Crystal record: Ag2MgGeS4 (Ama2)

This crystal was derived from Ag2ZnGeS4 (I-4) by replacing Zn by Mg, then rearranging the Mg and Ag atoms into a pattern of space group Ama2.

We optimised the atoms and lattice with plane-wave PBEsol in VASP, keeping the symmetry. We then ran the hybrid HSE06 (VASP) on the result. For comparison we relaxed it with the machine-learned potential MACE-MPA-0+D3(BJ).

Computing times, on virtual CPUs of a shared server
Method | k-points | One run
PBEsol (VASP) | 4×4×3 | 4.5 min on 2 CPUs
mBJ (VASP) | 4×4×3 | 2.6 min on 4 CPUs
HSE06 (VASP) | 2×2×2 | 5.8 min on 6 CPUs
MACE-MPA-0+D3(BJ) | n/a | under 1 s on 1 CPU
One run is the wall time to compute the 16-atom cell from scratch, at fixed geometry with those k-points, plus any analysis of its bands, orbitals and charges, which differs between methods.

The formation energy's elemental references include the S8 molecule.

data_Ag2MgGeS4
_symmetry_space_group_name_H-M 'Ama2'
_symmetry_Int_Tables_number 40
_cell_length_a 8.041
_cell_length_b 7.971
_cell_length_c 10.875
_cell_angle_alpha 90
_cell_angle_beta 90
_cell_angle_gamma 90
loop_
_atom_site_label
_atom_site_fract_x
_atom_site_fract_y
_atom_site_fract_z
S1 0.75 0.014 0.1305
S2 0.25 0.0269 0.631
S3 0.5224 0.2485 0.3683
Mg1 0 0 0.499
Ag1 0 0 0.0011
Ge1 0.75 0.2348 0.25
Ag2 0.25 0.2538 0.2518

Band gap (eV): PBEsol gives 0.65, HSE06 gives 1.81
Formation energy (eV/atom): PBEsol gives −0.533, MACE-MPA-0+D3(BJ) gives −0.586
Volume per atom (Å³): PBEsol gives 21.78, MACE-MPA-0+D3(BJ) gives 22.01
Bulk modulus (GPa): MACE-MPA-0+D3(BJ) gives 59
Harmonic-mean electron mass (m_e): PBEsol gives 0.155
Harmonic-mean hole mass (m_e): PBEsol gives 0.36

In PBEsol the gap is direct in this ordered cell; the valence edge is mainly S p and Ag d. mBJ in the program VASP disagrees on the harmonic-mean electron mass, giving 0.321 m_e.

At 0 K, MACE-MPA-0+D3(BJ) finds no imaginary vibration in a supercell of 64 atoms. In PBEsol another ordering, of space group C2, lies 12 meV/atom lower.